Relaxed structures from a DFT study of interstitial As in GaN (P63mc)

They can include metastable forms and reference structures, such as a clean host or a free molecule. Learned potentials proposed many of the starting structures, and made any amorphous part.

A periodic cell (AsGa36N36, charge -1), relaxed in DD-RSH-CAM:
73
Lattice="9.5516 0 0 4.7758 8.2719 0 0 0 10.3689" pbc="T T T"
Ga 8.024 4.522 0.004
Ga 4.794 4.592 0.007
As 9.13 1.815 1.533
N 3.202 1.813 1.877
N 6.205 1.805 1.927
N 4.761 4.576 1.949
N 11.133 4.629 1.879
N 12.651 7.22 1.918
N 9.512 7.334 1.94
N 6.334 7.374 1.94
N 7.936 4.643 1.972
Ga 3.122 3.64 2.541
Ga 4.706 0.894 2.568
Ga 6.366 3.641 2.558
Ga 4.746 6.424 2.56
Ga 7.907 6.446 2.576
Ga 11.091 6.393 2.559
Ga 7.612 0.692 2.674
Ga 1.802 0.834 2.745
Ga 9.577 3.955 2.779
N 10.17 2.202 2.983
N 4.799 0.906 4.519
N 3.175 3.668 4.504
N 6.359 3.674 4.518
N 4.777 6.417 4.517
N 7.957 6.441 4.524
N 11.148 6.458 4.513
N 7.926 0.889 4.558
N 1.744 0.797 4.723
N 9.519 3.876 4.74
Ga 9.622 1.878 4.888
Ga 3.249 1.846 5.192
Ga 6.363 1.85 5.163
Ga 4.764 4.58 5.15
Ga 7.888 4.65 5.218
Ga 11.189 4.645 5.196
Ga 6.377 7.273 5.218
Ga 9.543 7.345 5.17
Ga 12.748 7.331 5.168
N 9.573 1.834 7.042
N 6.354 1.849 7.094
N 3.251 1.864 7.115
N 4.782 4.587 7.116
N 7.906 4.616 7.141
N 11.21 4.625 7.115
N 6.37 7.277 7.141
N 9.546 7.338 7.125
N 12.746 7.317 7.097
Ga 1.654 0.884 7.563
Ga 7.953 0.906 7.614
Ga 9.562 3.722 7.568
Ga 4.799 0.905 7.765
Ga 3.205 3.678 7.774
Ga 6.362 3.669 7.782
Ga 4.774 6.413 7.778
Ga 7.962 6.418 7.82
Ga 11.151 6.443 7.768
N 1.729 0.864 9.505
N 7.935 0.89 9.545
N 9.6 3.761 9.497
N 4.813 0.902 9.7
N 3.207 3.676 9.722
N 6.385 3.667 9.733
N 4.786 6.432 9.729
N 11.158 6.451 9.704
Ga 9.664 1.84 9.751
N 7.965 6.406 9.759
Ga 3.213 1.818 10.304
Ga 6.408 1.821 10.342
Ga 11.143 4.602 10.301
Ga 6.37 7.386 10.343
Ga 12.751 7.38 10.335
Ga 9.555 7.343 10.351

A periodic cell (AsGa36N36, charge -3), relaxed in DD-RSH-CAM:
73
Lattice="9.5516 0 0 4.7758 8.2719 0 0 0 10.3689" pbc="T T T"
Ga 6.363 1.802 0.021
Ga 4.761 4.57 0.037
Ga 6.35 7.338 0.029
Ga 9.551 7.337 0.011
Ga 3.094 1.816 0.094
Ga 11.076 4.504 0.107
N 10.349 2.225 1.533
As 8.967 0.284 1.797
N 12.739 6.872 1.78
N 6.234 1.917 1.943
N 7.999 4.615 1.886
N 3.307 1.797 2.023
N 4.803 4.552 1.975
N 11.114 4.61 2.044
N 6.593 7.232 1.961
N 9.641 7.354 1.967
Ga 1.672 0.875 2.571
Ga 4.827 0.897 2.622
Ga 9.496 3.529 2.618
Ga 3.157 3.655 2.576
Ga 6.403 3.726 2.582
Ga 4.891 6.366 2.597
Ga 8.114 6.375 2.584
Ga 11.166 6.395 2.621
Ga 7.845 1.713 3.04
N 1.598 0.925 4.554
N 4.765 0.911 4.585
N 3.198 3.682 4.556
N 6.342 3.71 4.585
N 4.784 6.429 4.556
N 8.001 6.419 4.556
N 11.159 6.455 4.58
N 9.617 3.73 4.653
N 7.862 0.941 4.852
Ga 6.389 7.347 5.136
Ga 3.176 1.849 5.178
Ga 9.548 1.864 5.182
Ga 4.761 4.604 5.207
Ga 7.977 4.578 5.186
Ga 11.184 4.62 5.206
Ga 9.569 7.354 5.211
Ga 12.74 7.356 5.191
Ga 6.271 1.887 5.296
N 3.178 1.841 7.131
N 9.557 1.825 7.136
N 7.931 4.587 7.138
N 6.371 7.32 7.083
N 6.284 1.865 7.2
N 4.749 4.574 7.157
N 11.163 4.585 7.154
N 12.73 7.303 7.15
N 9.547 7.352 7.155
Ga 1.599 0.884 7.727
Ga 7.915 0.911 7.682
Ga 9.548 3.675 7.739
Ga 4.732 0.912 7.841
Ga 3.167 3.66 7.833
Ga 6.345 3.685 7.82
Ga 4.787 6.413 7.76
Ga 7.953 6.424 7.777
Ga 11.128 6.403 7.796
N 1.634 0.84 9.62
N 7.874 0.889 9.583
N 9.513 3.674 9.643
N 6.353 3.663 9.749
N 4.806 6.367 9.679
N 7.959 6.431 9.703
N 11.091 6.361 9.714
N 4.732 0.91 9.769
N 3.159 3.651 9.781
Ga 9.568 1.778 10.245
Ga 7.963 4.593 10.338
Ga 12.722 7.269 10.253

A periodic cell (AsGa36N36, charge -2, net moment 1 μB), relaxed in DD-RSH-CAM:
73
Lattice="9.5516 0 0 4.7758 8.2719 0 0 0 10.3689" pbc="T T T"
Ga 6.373 1.808 0.011
Ga 4.764 4.585 0.022
Ga 6.365 7.334 0.024
Ga 9.559 7.332 0.006
Ga 3.139 1.812 0.066
Ga 11.104 4.543 0.067
N 10.279 2.219 1.63
As 9.005 0.321 1.824
N 12.739 6.913 1.783
N 6.211 1.922 1.947
N 8 4.562 1.929
N 3.292 1.799 2.001
N 4.79 4.564 1.963
N 11.148 4.636 2.008
N 6.585 7.214 1.956
N 9.628 7.344 1.963
Ga 1.688 0.866 2.591
Ga 4.798 0.887 2.619
Ga 9.579 3.626 2.599
Ga 3.164 3.651 2.568
Ga 6.362 3.733 2.583
Ga 4.878 6.375 2.598
Ga 8.104 6.361 2.592
Ga 11.173 6.416 2.614
Ga 7.756 1.626 3.027
N 3.188 3.672 4.547
N 1.604 0.913 4.563
N 4.763 0.907 4.581
N 6.341 3.699 4.573
N 9.581 3.687 4.592
N 4.78 6.428 4.555
N 7.997 6.408 4.556
N 11.152 6.443 4.573
N 7.859 0.963 4.835
Ga 6.389 7.336 5.149
Ga 3.176 1.842 5.189
Ga 9.563 1.84 5.202
Ga 4.752 4.602 5.203
Ga 7.965 4.574 5.188
Ga 11.164 4.6 5.186
Ga 9.562 7.348 5.208
Ga 12.736 7.354 5.185
Ga 6.255 1.889 5.312
N 3.178 1.836 7.138
N 9.56 1.823 7.143
N 7.938 4.576 7.136
N 11.148 4.578 7.133
N 6.374 7.321 7.096
N 12.729 7.314 7.138
N 6.288 1.865 7.206
N 4.752 4.576 7.152
N 9.544 7.349 7.15
Ga 1.601 0.883 7.747
Ga 7.918 0.914 7.697
Ga 4.737 0.906 7.836
Ga 3.166 3.66 7.816
Ga 6.346 3.687 7.824
Ga 9.547 3.67 7.755
Ga 4.785 6.418 7.757
Ga 7.957 6.416 7.78
Ga 11.129 6.405 7.775
N 7.893 0.904 9.598
N 1.639 0.857 9.652
N 9.532 3.677 9.665
N 4.807 6.386 9.679
N 7.969 6.417 9.713
N 11.106 6.378 9.696
N 4.753 0.904 9.765
N 3.168 3.654 9.767
N 6.359 3.669 9.757
Ga 9.584 1.797 10.276
Ga 12.728 7.29 10.256
Ga 7.97 4.581 10.355

A periodic cell (AsGa36N36, charge +2, atomic moments summing to 0.7 μB), relaxed in r2SCAN:
73
Lattice="9.5516 0 0 4.7758 8.2719 0 0 0 10.3689" pbc="T T T"
Ga 4.773 4.625 0.013
As 7.899 3.639 0.903
N 3.167 1.838 1.942
N 11.102 4.595 1.945
N 6.356 7.337 1.94
N 9.514 7.326 1.937
N 12.718 7.361 1.938
N 6.308 1.836 1.986
N 9.565 1.845 1.974
N 4.755 4.596 1.969
N 7.877 4.569 2.431
Ga 1.603 0.903 2.579
Ga 4.724 0.891 2.59
Ga 7.938 0.913 2.591
Ga 3.154 3.672 2.573
Ga 4.749 6.444 2.586
Ga 11.131 6.444 2.571
Ga 7.931 6.494 2.653
Ga 6.151 3.61 2.838
Ga 9.686 3.626 2.797
N 1.599 0.934 4.518
N 4.761 0.936 4.53
N 7.948 0.928 4.532
N 3.182 3.682 4.519
N 4.761 6.444 4.529
N 11.147 6.452 4.511
N 7.953 6.466 4.606
N 6.323 3.672 4.723
N 9.574 3.679 4.691
Ga 9.579 7.382 5.15
Ga 6.356 1.793 5.21
Ga 9.55 1.787 5.176
Ga 3.178 1.854 5.184
Ga 4.714 4.637 5.221
Ga 7.949 4.624 5.183
Ga 11.198 4.645 5.184
Ga 6.329 7.384 5.153
Ga 12.729 7.365 5.178
N 6.374 1.825 7.147
N 9.545 1.791 7.102
N 3.181 1.86 7.137
N 11.207 4.642 7.104
N 6.304 7.405 7.086
N 9.607 7.407 7.083
N 12.731 7.364 7.129
N 4.747 4.633 7.153
N 7.976 4.644 7.244
Ga 9.687 3.615 7.57
Ga 7.953 6.655 7.585
Ga 6.291 3.651 7.655
Ga 1.594 0.94 7.774
Ga 4.77 0.944 7.774
Ga 7.959 0.911 7.781
Ga 3.189 3.688 7.806
Ga 4.759 6.462 7.786
Ga 11.153 6.458 7.776
Ga 8.102 4.795 9.318
N 9.71 3.638 9.519
N 7.969 6.63 9.561
N 1.608 0.922 9.719
N 4.764 0.93 9.719
N 7.964 0.923 9.728
N 3.209 3.692 9.748
N 6.34 3.694 9.678
N 4.783 6.447 9.735
N 11.143 6.447 9.728
Ga 9.587 1.816 10.333
Ga 11.168 4.611 10.349
Ga 6.336 1.78 10.352
Ga 3.185 1.853 10.368
Ga 6.366 7.364 10.358
Ga 9.561 7.373 10.358
Ga 12.74 7.359 10.365
